Relaxed structures: Na

In pure Na, one Na atom in 32 was replaced by Ti or Cd. All runs used one cell of 32 atoms, in which the atoms and the lattice relaxed.

Na (Im-3m), relaxed in PBEsol:
{"group": "Im-3m", "cell": {"a": 4.172}, "sites": [["Na", "2a", 0, 0, 0]]}

Na (Im-3m), relaxed in HSE06:
{"group": "Im-3m", "cell": {"a": 4.223}, "sites": [["Na", "2a", 0, 0, 0]]}

Ti substituting for Na in Na (Im-3m), 1 in 32, spin-polarized, relaxed in PBEsol:
{"group": "Fm-3m", "cell": {"a": 16.526}, "sites": [["Na", "4b", 0, 0, 0.5], ["Na", "8c", 0.25, 0.25, 0.25], ["Na", "24d", 0, 0.25, 0.25], ["Na", "24e", 0, 0, 0.2422], ["Na", "32f", 0.12, 0.12, 0.12], ["Na", "32f", 0.1239, 0.1239, 0.3761], ["Ti", "4a", 0, 0, 0]]}

Cd substituting for Na in Na (Im-3m), 1 in 32, relaxed in PBEsol:
{"group": "Fm-3m", "cell": {"a": 16.542}, "sites": [["Cd", "4a", 0, 0, 0], ["Na", "4b", 0, 0, 0.5], ["Na", "8c", 0.25, 0.25, 0.25], ["Na", "24d", 0, 0.25, 0.25], ["Na", "24e", 0, 0, 0.252], ["Na", "32f", 0.1173, 0.1173, 0.1173], ["Na", "32f", 0.1253, 0.1253, 0.3747]]}

Cd substituting for Na in Na (Im-3m), 1 in 32, relaxed in r2SCAN:
{"group": "Fm-3m", "cell": {"a": 16.743}, "sites": [["Cd", "4a", 0, 0, 0], ["Na", "4b", 0, 0, 0.5], ["Na", "8c", 0.25, 0.25, 0.25], ["Na", "24d", 0, 0.25, 0.25], ["Na", "24e", 0, 0, 0.2525], ["Na", "32f", 0.1168, 0.1168, 0.1168], ["Na", "32f", 0.1253, 0.1253, 0.3747]]}

Cd substituting for Na in Na (Im-3m), 1 in 32, relaxed in HSE06:
{"group": "Fm-3m", "cell": {"a": 16.76}, "sites": [["Cd", "4a", 0, 0, 0], ["Na", "4b", 0, 0, 0.5], ["Na", "8c", 0.25, 0.25, 0.25], ["Na", "24d", 0, 0.25, 0.25], ["Na", "24e", 0, 0, 0.252], ["Na", "32f", 0.1181, 0.1181, 0.1181], ["Na", "32f", 0.1252, 0.1252, 0.3748]]}
